Crystal record: Ag6CdHg2Sn3S6Se6 (P1)

Ag6CdHg2Sn3S6Se6 was modelled from Ag2HgSnS2Se2 (C2) by rearranging the Sn and Hg atoms into a pattern of space group P1, then replacing 33.3% of the Hg by Cd in an ordered pattern.

Structure relaxed by HSE06 in the program VASP. Relaxed separately: r2SCAN (VASP).

Computing times, on virtual CPUs of a shared AMD EPYC server
Method | k-points | One run
HSE06 (VASP) | 2×2×1 | 7.5 min on 16 CPUs
r2SCAN (VASP) | 3×3×2 | 4.7 min on 16 CPUs
TPSSh (VASP) | 2×2×1 | 8.1 min on 16 CPUs
One run is the wall time to compute the 24-atom cell from scratch, at fixed geometry with those k-points, plus any analysis of its bands, orbitals and charges, which differs between methods. Semilocal runs correct the energies, forces and stresses of HSE06 (VASP) for a coarse k-mesh, and a single run's time leaves them out.

Spin-orbit coupling is left out of the properties listed below, though the crystal holds Hg. The formation energy's elemental references include the S8 molecule. The HSE06 k-mesh is coarse, which can put its gap about 0.1 eV off.

The crystal is triclinic (P1). Its primitive cell in extended XYZ format, in Å:
24
Lattice="4.3148 -2.9231 5.3492 -2.5452 5.8448 5.2969 -6.845 -8.7559 -0.0567" pbc="T T T"
S -2.051 -4.403 7.149
S -6.259 -7.471 2.058
S -1.839 1.416 7.28
S -5.787 -4.396 8.603
S -3.247 1.365 3.274
S -3.314 -4.393 3.372
Se -0.397 -7.343 4.72
Se -7.431 -4.269 4.454
Se -0.666 -1.565 4.62
Se -4.651 -1.488 5.924
Se -4.652 -7.328 5.946
Se 2.192 -4.347 6.016
Ag -6.743 -2.999 6.703
Ag 0.107 -0.062 6.8
Ag -4.167 -2.929 1.461
Ag -0.988 -2.992 9.094
Ag -5.386 -5.849 3.856
Ag 1.602 -2.981 3.787
Sn -4 -5.823 7.874
Sn -1.389 -0.005 2.622
Sn -2.765 -2.994 5.234
Cd -1.211 -5.84 2.742
Hg -2.414 -8.771 5.388
Hg -2.545 2.82 5.376

Property | HSE06 | r2SCAN
Band gap (eV) | 0.75 | 0.12
Formation energy (eV/atom) | −0.336 | −0.315
Volume per atom (Å³) | 26.60 | 26.35

In HSE06 the valence edge is mainly Se p, Ag d and S p.

At 0 K, the machine-learned potential PET-OMAD-S finds no imaginary vibration at the zone centre.